Relaxed structures: Ag3Sn

In Ag3Sn, one Ag atom in 24 (site 1 of 2) was replaced by Zn or Cd. All runs used one cell of 32 atoms, in which the atoms and the lattice relaxed.

Ag3Sn (I4/mmm), relaxed in HSE06:
{"group": "I4/mmm", "cell": {"a": 4.295, "c": 8.3}, "sites": [["Ag", "2a", 0, 0, 0], ["Ag", "4d", 0, 0.5, 0.25], ["Sn", "2b", 0, 0, 0.5]]}

Zn substituting for Ag (site 1 of 2) in Ag3Sn (I4/mmm), 1 in 24, relaxed in r2SCAN:
{"group": "I4/mmm", "cell": {"a": 8.505, "c": 16.658}, "sites": [["Ag", "2b", 0, 0, 0.5], ["Ag", "4c", 0, 0.5, 0], ["Ag", "8f", 0.25, 0.25, 0.25], ["Ag", "16n", 0, 0.2468, 0.1244], ["Ag", "16n", 0, 0.2518, 0.3756], ["Sn", "4d", 0, 0.5, 0.25], ["Sn", "4e", 0, 0, 0.2526], ["Sn", "8h", 0.2483, 0.2483, 0], ["Zn", "2a", 0, 0, 0]]}

Zn substituting for Ag (site 1 of 2) in Ag3Sn (I4/mmm), 1 in 24, relaxed in PBEsol:
{"group": "I4/mmm", "cell": {"a": 8.43, "c": 16.367}, "sites": [["Ag", "2b", 0, 0, 0.5], ["Ag", "4c", 0, 0.5, 0], ["Ag", "8f", 0.25, 0.25, 0.25], ["Ag", "16n", 0, 0.2469, 0.1236], ["Ag", "16n", 0, 0.2517, 0.375], ["Sn", "4d", 0, 0.5, 0.25], ["Sn", "4e", 0, 0, 0.2516], ["Sn", "8h", 0.2493, 0.2493, 0.5], ["Zn", "2a", 0, 0, 0]]}

Zn substituting for Ag (site 1 of 2) in Ag3Sn (I4/mmm), 1 in 24, relaxed in HSE06:
{"group": "I4/mmm", "cell": {"a": 8.55, "c": 16.726}, "sites": [["Ag", "2b", 0, 0, 0.5], ["Ag", "4c", 0, 0.5, 0], ["Ag", "8f", 0.25, 0.25, 0.25], ["Ag", "16n", 0, 0.2472, 0.1244], ["Ag", "16n", 0, 0.2518, 0.3755], ["Sn", "4d", 0, 0.5, 0.25], ["Sn", "4e", 0, 0, 0.2525], ["Sn", "8h", 0.2488, 0.2488, 0], ["Zn", "2a", 0, 0, 0]]}

Cd substituting for Ag (site 1 of 2) in Ag3Sn (I4/mmm), 1 in 24, relaxed in r2SCAN:
{"group": "I4/mmm", "cell": {"a": 8.578, "c": 16.551}, "sites": [["Ag", "2b", 0, 0, 0.5], ["Ag", "4c", 0, 0.5, 0], ["Ag", "8f", 0.25, 0.25, 0.25], ["Ag", "16n", 0, 0.2505, 0.3741], ["Ag", "16n", 0, 0.2516, 0.1251], ["Cd", "2a", 0, 0, 0], ["Sn", "4d", 0, 0.5, 0.25], ["Sn", "4e", 0, 0, 0.2499], ["Sn", "8h", 0.2457, 0.2457, 0.5]]}

Cd substituting for Ag (site 1 of 2) in Ag3Sn (I4/mmm), 1 in 24, relaxed in PBEsol:
{"group": "I4/mmm", "cell": {"a": 8.493, "c": 16.288}, "sites": [["Ag", "2b", 0, 0, 0.5], ["Ag", "4c", 0, 0.5, 0], ["Ag", "8f", 0.25, 0.25, 0.25], ["Ag", "16n", 0, 0.2504, 0.374], ["Ag", "16n", 0, 0.2516, 0.1247], ["Cd", "2a", 0, 0, 0], ["Sn", "4d", 0, 0.5, 0.25], ["Sn", "4e", 0, 0, 0.2495], ["Sn", "8h", 0.2449, 0.2449, 0.5]]}

Cd substituting for Ag (site 1 of 2) in Ag3Sn (I4/mmm), 1 in 24, relaxed in HSE06:
{"group": "I4/mmm", "cell": {"a": 8.62, "c": 16.616}, "sites": [["Ag", "2b", 0, 0, 0.5], ["Ag", "4c", 0, 0.5, 0], ["Ag", "8f", 0.25, 0.25, 0.25], ["Ag", "16n", 0, 0.2506, 0.3742], ["Ag", "16n", 0, 0.2515, 0.1252], ["Cd", "2a", 0, 0, 0], ["Sn", "4d", 0, 0.5, 0.25], ["Sn", "4e", 0, 0, 0.25], ["Sn", "8h", 0.2458, 0.2458, 0.5]]}
